Orthorhombic GdY2MoB7 from first principles

The starting structure is that of Y3MnB7 (Cmcm), with the Y on one of its sites replaced by Gd, and Mn replaced by Mo.

Method
VASP relaxed the atoms and the lattice in PBE+U, with PBE PAW potentials (B, Y_sv, Mo_pv, Gd), a 520 eV cutoff, Gaussian smearing of 0.1 eV, U = 6 eV on Gd f and 8×8×3 k-points along the computed cell's own vectors. The spins are collinear and spin–orbit coupling is left out, so no moment has an orbital part. An atom's moment is the part within a sphere round it, so the atoms' moments needn't add up to the cell's. In a test, a search of spin orders like the one below ended with antiparallel spins for three in four known antiferromagnets, and with parallel ones for seven in eight ferromagnets.

Computing times, on virtual CPUs of a shared server
Method | k-points | Work | Runs | Total CPU time
PBE+U (VASP) | 8×8×3 | 1 cell of 22 atoms, relaxed | 3 | 23 h
A total includes any relaxation, mostly from another method's geometry, and further runs for band edges, spin states, other properties or references, whose cells and meshes can differ.

The PBE+U formation energy is against the pure elements, each relaxed by the same method, and has no fitted corrections. In a test on known compounds, such values lay typically 0.05 eV per atom from measured enthalpies, and over 0.18 in one case of ten. It doesn't show whether the crystal is stable against other compounds.

Results
Net spin moment of the 22-atom cell: PBE+U gives 14.49 μB
Formation energy: PBE+U gives −0.567 eV/atom
Volume: PBE+U gives 12.07 Å³ per atom

In PBE+U the state given has parallel spins, and no gap or one of under 0.1 eV. Its spins started with sizes of 7 μB on Gd. The crystal was first relaxed from a start with parallel spins, and one other pattern of signs was then tried at that geometry. The first state is the one given. The other had antiparallel spins that cancel, and lay 4 meV per atom of Gd above it. So small a difference leaves the true order open. The relaxation kept the symmetry of the atoms and their starting spins. Any distortions of under 0.02 Å were then averaged out.

Structure
The crystal is orthorhombic (Cmcm). Its 22-atom cell in POSCAR format:
GdY2MoB7
1.0
-3.4864 0 0
-1.7432 7.9952 0
0 0 -9.5227
B Y Mo Gd
14 4 2 2
Direct
0.7267 0.5465 0.0317
0.2733 0.4535 0.9683
0.7267 0.5465 0.4683
0.2733 0.4535 0.5317
0.634 0.7321 0.3525
0.366 0.2679 0.6475
0.634 0.7321 0.1475
0.366 0.2679 0.8525
0.5199 0.9603 0.4073
0.4801 0.0397 0.5927
0.5199 0.9603 0.0927
0.4801 0.0397 0.9073
0.4563 0.0874 0.25
0.5437 0.9126 0.75
0.8941 0.2119 0.0589
0.1059 0.7881 0.9411
0.8941 0.2119 0.4411
0.1059 0.7881 0.5589
0.053 0.894 0.25
0.947 0.106 0.75
0.2446 0.5108 0.25
0.7554 0.4892 0.75

Spin moments in μB, in the same order of atoms:
PBE+U: −0.01 −0.01 −0.01 −0.01 −0.01 −0.01 −0.01 −0.01 0.00 0.00 0.00 0.00 −0.01 −0.01 0.02 0.02 0.02 0.02 −0.04 −0.04 6.93 6.93